Crystal record: AuFeOS (Cmme)

AuFeOS was built from AuFeOSe (P4/nmm; itself made from CuFeOS by substitution) by replacing Se by S.

We optimised the atoms and lattice with plane-wave PBE, keeping the symmetry. We then ran r2SCAN on the result. For comparison we relaxed it with the machine-learned potential SevenNet-0.

Computing times, on virtual CPUs of a shared Intel Xeon (Granite Rapids) server
Method | k-points | One run
PBE | 6×6×4 | 89 s on 8 CPUs
r2SCAN | 6×6×4 | 1.9 min on 6 CPUs
HSE06 | 3×3×2 | 3.3 min on 8 CPUs
SevenNet-0 | n/a | under 1 s on 1 CPU
One run is the wall time to compute the 16-atom cell from scratch, at fixed geometry with those k-points, plus any analysis of its bands, orbitals and charges, which differs between methods.

A machine-learned potential finds that this structure, once disturbed, distorts and gains at least 157 meV per atom. The relaxed crystal lies within 0.1 Å of the higher symmetry P4/nmm. In a test of crystals so near a higher symmetry, about one in twenty had stopped over 1 meV per atom short of its minimum. The density of states is a broadened average over interpolated bands, and can be 20% or more from the value at the Fermi level itself. The formation energy's elemental references include the S8 molecule. Bulk AuFeOS was computed with one antiparallel order, which can lower its symmetry. At its relaxed geometry under PBE, the parallel order ends about 140 meV per magnetic atom higher, and no other order was tried.

The crystal is orthorhombic (Cmme). Its 16-atom cell in POSCAR format:
AuFeOS
1.0
-3.9308 -3.9308 0
-3.9081 3.9081 0
0 0 -8.0955
O Fe S Au
4 4 4 4
Direct
0.75 0.75 0.0633
0.75 0.25 0.9367
0.25 0.25 0.0633
0.25 0.75 0.9367
0.5 0 0
0 0 0
0 0.5 0
0.5 0.5 0
0.75 0.75 0.7234
0.75 0.25 0.2766
0.25 0.25 0.7234
0.25 0.75 0.2766
0 0 0.5
0.5 0 0.5
0.5 0.5 0.5
0 0.5 0.5

Property | Method and value
Formation energy (eV/atom) | PBE gives −0.182
Volume per atom (Å³) | PBE gives 15.55, SevenNet-0 gives 15.91
Density of states within 0.4 eV of E_F (states/eV per atom) | PBE gives 0.67, r2SCAN gives 0.50

It has no band gap in PBE.

At 0 K, SevenNet-0 finds it unstable, with imaginary vibration at the zone centre (down to 116i cm⁻¹).